Relaxed structures: ZnAl

Films of ZnAl with (110) faces were cut to different thicknesses. Each has the bulk's composition, and bare surfaces. Indices refer to the conventional cell of the ordered crystal (P4/mmm). On the cubic axes of the simpler crystal in which Al and Zn aren't told apart, (110) is of the type {100}. The in-plane lattice was held at the bulk's, and all atoms relaxed.

The (110) surface of ZnAl (P4/mmm), 6.0 Å film, relaxed in r2SCAN:
6
Lattice="3.9105 0 0 0 3.9574 0 0 0 16.9725" pbc="T T F"
Al 1.955 0 6.465
Zn 0 1.979 6.542
Zn 0 0 8.486
Al 1.955 1.979 8.486
Zn 0 1.979 10.43
Al 1.955 0 10.508

The (110) surface of ZnAl (P4/mmm), 6.0 Å film, relaxed in PBEsol:
6
Lattice="3.9008 0 0 0 3.9595 0 0 0 16.9725" pbc="T T F"
Al 1.95 0 6.441
Zn 0 1.98 6.532
Zn 0 0 8.486
Al 1.95 1.98 8.486
Zn 0 1.98 10.441
Al 1.95 0 10.531

The (110) surface of ZnAl (P4/mmm), 7.9 Å film, relaxed in r2SCAN:
8
Lattice="3.9105 0 0 0 3.9574 0 0 0 18.9587" pbc="T T F"
Al 1.955 0 6.443
Zn 0 1.979 6.519
Zn 0 0 8.51
Al 1.955 1.979 8.463
Zn 0 1.979 10.448
Al 1.955 0 10.496
Zn 0 0 12.44
Al 1.955 1.979 12.516

The (110) surface of ZnAl (P4/mmm), 7.9 Å film, relaxed in PBEsol:
8
Lattice="3.9008 0 0 0 3.9595 0 0 0 18.9587" pbc="T T F"
Al 1.95 0 6.419
Zn 0 1.98 6.509
Zn 0 0 8.51
Al 1.95 1.98 8.46
Zn 0 1.98 10.449
Al 1.95 0 10.499
Zn 0 0 12.45
Al 1.95 1.98 12.54

The (110) surface of ZnAl (P4/mmm), 9.9 Å film, relaxed in r2SCAN:
10
Lattice="3.9105 0 0 0 3.9574 0 0 0 20.9449" pbc="T T F"
Al 1.955 0 6.454
Zn 0 1.979 6.506
Zn 0 0 8.495
Al 1.955 1.979 8.469
Al 1.955 0 10.472
Zn 0 1.979 10.472
Zn 0 0 12.45
Al 1.955 1.979 12.476
Zn 0 1.979 14.439
Al 1.955 0 14.491

The (110) surface of ZnAl (P4/mmm), 9.9 Å film, relaxed in PBEsol:
10
Lattice="3.9008 0 0 0 3.9595 0 0 0 20.9449" pbc="T T F"
Al 1.95 0 6.423
Zn 0 1.98 6.485
Zn 0 0 8.485
Al 1.95 1.98 8.458
Al 1.95 0 10.472
Zn 0 1.98 10.472
Zn 0 0 12.46
Al 1.95 1.98 12.486
Al 1.95 0 14.522
Zn 0 1.98 14.46

The (110) surface of ZnAl (P4/mmm), 11.9 Å film, relaxed in r2SCAN:
12
Lattice="3.9105 0 0 0 3.9574 0 0 0 22.9311" pbc="T T F"
Al 1.955 0 6.45
Zn 0 1.979 6.515
Zn 0 0 8.472
Al 1.955 1.979 8.459
Al 1.955 0 10.472
Zn 0 1.979 10.467
Zn 0 0 12.464
Al 1.955 1.979 12.459
Al 1.955 0 14.473
Zn 0 1.979 14.459
Zn 0 0 16.416
Al 1.955 1.979 16.482

The (110) surface of ZnAl (P4/mmm), 11.9 Å film, relaxed in PBEsol:
12
Lattice="3.9008 0 0 0 3.9595 0 0 0 22.9311" pbc="T T F"
Al 1.95 0 6.424
Zn 0 1.98 6.506
Zn 0 0 8.468
Al 1.95 1.98 8.459
Al 1.95 0 10.471
Zn 0 1.98 10.467
Zn 0 0 12.464
Al 1.95 1.98 12.46
Al 1.95 0 14.473
Zn 0 1.98 14.463
Zn 0 0 16.425
Al 1.95 1.98 16.507
